Relaxed structures: SnTiC2

Hydrostatic pressure was applied to SnTiC2. The atoms and the lattice relaxed at each pressure.

SnTiC2 (R-3m), at 1.5 GPa, relaxed in PBEsol (VASP):
{"group": "R-3m", "cell": {"a": 3.207, "c": 15.508}, "sites": [["C", "6c", 0, 0, 0.244], ["Sn", "3a", 0, 0, 0], ["Ti", "3b", 0, 0, 0.5]]}

SnTiC2 (R-3m), at 3 GPa, relaxed in PBEsol (VASP):
{"group": "R-3m", "cell": {"a": 3.2, "c": 15.469}, "sites": [["C", "6c", 0, 0, 0.244], ["Sn", "3a", 0, 0, 0], ["Ti", "3b", 0, 0, 0.5]]}

SnTiC2 (R-3m), at 6 GPa, relaxed in PBEsol (VASP):
{"group": "R-3m", "cell": {"a": 3.186, "c": 15.393}, "sites": [["C", "6c", 0, 0, 0.244], ["Sn", "3a", 0, 0, 0], ["Ti", "3b", 0, 0, 0.5]]}
